Relaxed structures: Ni

One point defect at a time was put into pure Ni: Ni vacancy; C interstitial; H interstitial. The perfect cell has 27 atoms. Its lattice was held, and the atoms relaxed.

A neutral Ni vacancy in Ni (Fm-3m), 27-atom cell, spin-polarized, relaxed in LDA (Quantum ESPRESSO):
{"group": "Fm-3m", "cell": {"a": 10.276}, "sites": [["Ni", "24e", 0, 0, 0.3324], ["Ni", "32f", 0.1667, 0.1667, 0.3333], ["Ni", "48h", 0, 0.1647, 0.1647]]}

A neutral C interstitial in Ni (Fm-3m), 27-atom cell, spin-polarized, relaxed in LDA (Quantum ESPRESSO):
{"group": "Fm-3m", "cell": {"a": 10.276}, "sites": [["C", "4b", 0, 0, 0.5], ["Ni", "4a", 0, 0, 0], ["Ni", "24e", 0, 0, 0.3249], ["Ni", "32f", 0.1681, 0.1681, 0.3319], ["Ni", "48h", 0, 0.1669, 0.1669]]}

A neutral H interstitial in Ni (Fm-3m), 27-atom cell, spin-polarized, relaxed in LDA (Quantum ESPRESSO):
{"group": "Fm-3m", "cell": {"a": 10.276}, "sites": [["H", "4b", 0, 0, 0.5], ["Ni", "4a", 0, 0, 0], ["Ni", "24e", 0, 0, 0.3299], ["Ni", "32f", 0.1671, 0.1671, 0.3329], ["Ni", "48h", 0, 0.1668, 0.1668]]}
